Relaxed structures: Ba2YNbO6

Films of Ba2YNbO6 with (110) faces were cut to different thicknesses. Each has the bulk's composition, and bare surfaces. The in-plane lattice was held at the bulk's, and all atoms relaxed.

The (110) surface of Ba2YNbO6 (Fm-3m), 5.9 Å film, relaxed in r2SCAN (VASP):
20
Lattice="5.9813 0 0 0 8.4588 0 0 0 18.7826" pbc="T T F"
O 1.47 0 6.823
O 4.512 0 6.823
Nb 2.991 0 7.837
Y 2.991 4.229 7.878
Ba 0 1.879 8.032
O 2.991 2.039 8.004
O 2.991 6.42 8.004
Ba 0 6.579 8.032
O 1.381 4.229 9.171
O 4.601 4.229 9.171
O 1.61 0 9.611
O 4.371 0 9.611
O 0 2.19 10.778
Ba 2.991 2.35 10.75
Ba 2.991 6.109 10.75
O 0 6.268 10.778
Y 0 0 10.905
Nb 0 4.229 10.946
O 1.521 4.229 11.959
O 4.46 4.229 11.959

The (110) surface of Ba2YNbO6 (Fm-3m), 5.9 Å film, relaxed in PBEsol (Quantum ESPRESSO):
20
Lattice="5.9523 0 0 0 8.4178 0 0 0 18.7826" pbc="T T F"
O 1.455 0 6.834
O 4.497 0 6.834
Nb 2.976 0 7.848
Y 2.976 4.209 7.876
O 2.976 2.031 8.02
O 2.976 6.386 8.02
Ba 0 1.866 8.05
Ba 0 6.552 8.05
O 1.376 4.209 9.169
O 4.576 4.209 9.169
O 1.6 0 9.614
O 4.352 0 9.614
Ba 2.976 2.343 10.732
Ba 2.976 6.075 10.732
O 0 2.178 10.763
O 0 6.24 10.763
Y 0 0 10.907
Nb 0 4.209 10.935
O 1.521 4.209 11.949
O 4.431 4.209 11.949

The (110) surface of Ba2YNbO6 (Fm-3m), 8.9 Å film, relaxed in r2SCAN (VASP):
30
Lattice="5.9813 0 0 0 8.4588 0 0 0 21.7545" pbc="T T F"
O 1.469 0 6.617
O 4.512 0 6.617
Nb 2.991 0 7.647
Ba 0 1.785 7.874
O 2.991 2.072 7.852
O 2.991 6.387 7.852
Ba 0 6.673 7.874
Y 2.991 4.229 8.11
O 1.576 0 9.325
O 4.405 0 9.325
O 1.383 4.229 9.429
O 4.598 4.229 9.429
Y 0 0 10.877
Ba 2.991 1.886 10.877
O 0 2.259 10.877
Nb 0 4.229 10.877
O 0 6.2 10.877
Ba 2.991 6.573 10.877
O 1.383 4.229 12.326
O 4.598 4.229 12.326
O 1.576 0 12.43
O 4.405 0 12.43
Y 2.991 4.229 13.644
Ba 0 1.785 13.88
O 2.991 2.072 13.903
O 2.991 6.387 13.903
Ba 0 6.673 13.88
Nb 2.991 0 14.107
O 1.469 0 15.137
O 4.512 0 15.137

The (110) surface of Ba2YNbO6 (Fm-3m), 11.9 Å film, relaxed in r2SCAN (VASP):
40
Lattice="5.9813 0 0 0 8.4588 0 0 0 24.7265" pbc="T T F"
O 1.472 0 6.686
O 4.509 0 6.686
Nb 2.991 0 7.711
O 2.991 2.054 7.921
O 2.991 6.405 7.921
Ba 0 1.802 7.951
Y 2.991 4.229 7.995
Ba 0 6.657 7.951
O 1.363 4.229 9.282
O 4.619 4.229 9.282
O 1.584 0 9.428
O 4.398 0 9.428
Ba 2.991 2.011 10.787
O 0 2.243 10.825
Nb 0 4.229 10.829
O 0 6.215 10.825
Ba 2.991 6.448 10.787
Y 0 0 10.954
O 1.436 4.229 12.138
O 4.545 4.229 12.138
O 1.555 0 12.589
O 4.427 0 12.589
Y 2.991 4.229 13.773
Nb 2.991 0 13.897
O 2.991 1.986 13.901
Ba 0 2.218 13.939
Ba 0 6.241 13.939
O 2.991 6.473 13.901
O 1.407 4.229 15.298
O 4.574 4.229 15.298
O 1.628 0 15.444
O 4.353 0 15.444
Y 0 0 16.731
O 0 2.176 16.805
Ba 2.991 2.428 16.775
Ba 2.991 6.031 16.775
O 0 6.283 16.805
Nb 0 4.229 17.015
O 1.519 4.229 18.041
O 4.463 4.229 18.041
